BaNi2GeIn (I4mm)

BaNi2GeIn was modelled from BaNi2GeSn (I4mm; itself made from CeNi2Ge2 by substitution) by replacing Sn by In.

Method
We optimised the atoms and lattice with plane-wave PBE in VASP, keeping the symmetry. For comparison we relaxed it with the machine-learned potential PET-OMat-S.

Computing times, on virtual CPUs of a shared server
Method | k-points | One run
PBE (VASP) | 8×8×8 | 92 s on 1 CPU
r2SCAN (VASP) | 8×8×8 | 2.3 min on 4 CPUs
PET-OMat-S | n/a | under 1 s on 1 CPU
One run is the wall time to compute the 5-atom cell from scratch, at fixed geometry with those k-points, plus any analysis of its bands, orbitals and charges, which differs between methods.

A machine-learned potential finds that this structure, once disturbed, distorts and gains at least 20 meV per atom. The density of states is a broadened average over interpolated bands, and can be 20% or more from the value at the Fermi level itself. The properties listed below are for a state with no moment on Ni.

Structure
The crystal is tetragonal (I4mm). Its primitive cell in POSCAR format:
BaNi2GeIn
1.0
3.1295 0 3.1295
3.1295 0 -3.1295
-3.1295 5.696 0
Ni Ge In Ba
2 1 1 1
Direct
0.2374 0.7374 0.4747
0.7374 0.2374 0.4747
0.6638 0.6638 0.3275
0.3526 0.3526 0.7051
0.0089 0.0089 0.0179

Stability
At 0 K, PET-OMat-S finds it unstable, with imaginary vibration at the zone centre (down to 43i cm⁻¹).

Properties
Property | Method and value
Formation energy (eV/atom) | PBE gives −0.317, PET-OMat-S gives −0.311
Volume per atom (Å³) | PBE gives 22.31, PET-OMat-S gives 21.96
Density of states at E_F (states/eV per atom) | PBE gives 0.57

It has no band gap in PBE, and the states at the Fermi level are mainly Ni d.